Cubic MgInGa4O8 from first principles

This crystal was modelled from MgGa5O8 (F-43m) by replacing 20% of the Ga by In in an ordered pattern.

Structure relaxed by r2SCAN in the program VASP. Relaxed separately: PBEsol (VASP).

Computing times, on virtual CPUs of a shared Intel Xeon server
Method | k-points | One run
r2SCAN (VASP) | 7×7×7 | 5.5 min on 1 CPU
PBEsol (VASP) | 7×7×7 | 2.7 min on 1 CPU
HSE06 (VASP) | 6×6×6 | 34 min on 16 CPUs
One run is the wall time to compute the 14-atom cell from scratch, at fixed geometry with those k-points, plus any analysis of its bands, orbitals and charges, which differs between methods. HSE06 (VASP) takes its exact exchange from every second k-point along each axis.

Optical values are for the mean permittivity over polarisations, from direct transitions, broadened by 0.1 eV or more, and lack excitons, local fields and phonons. They have a k-mesh of their own (10×10×10), which can leave them a few per cent off. Free electrons have Gaussian fillings of 0.2 eV here, and an assumed damping of 0.1 eV. In tests on transparent crystals, the index at 589 nm was typically 11% too high in PBEsol and 6% too high in r2SCAN. In tests on known metals, the reflectance of orange or red light was typically 5 points off, but up to 30 in coloured ones such as copper and gold. In tests on known crystals, the index and extinction at 193 nm were typically 0.1 off, and at times 0.6. The density of states is a broadened average over interpolated bands, and can be 20% or more from the value at the Fermi level itself.

The crystal is cubic, F-43m (No. 216), with a = 8.562 Å. Its sites are O 16e (0.108, 0.108, 0.392), 16e (0.137, 0.137, 0.863); Mg 4a (0, 0, 0); In 4c (1/4, 1/4, 1/4); Ga 16e (0.126, 0.126, 0.626).

Formation energy (eV/atom): r2SCAN gives −2.075, PBEsol gives −1.944
Volume per atom (Å³): r2SCAN gives 11.21, PBEsol gives 11.23
Reflectance at 589 nm (%): r2SCAN gives 5.5, PBEsol gives 2.9
Refractive index at 589 nm: r2SCAN gives 1.01, PBEsol gives 1.21
Extinction coefficient at 193 nm: r2SCAN gives 0.40, PBEsol gives 0.50
Density of states within 0.4 eV of E_F (states/eV per atom): r2SCAN gives 0.09, PBEsol gives 0.09

It has no band gap in r2SCAN, and the states at the Fermi level are mainly O p and In s. It has none in HSE06 either.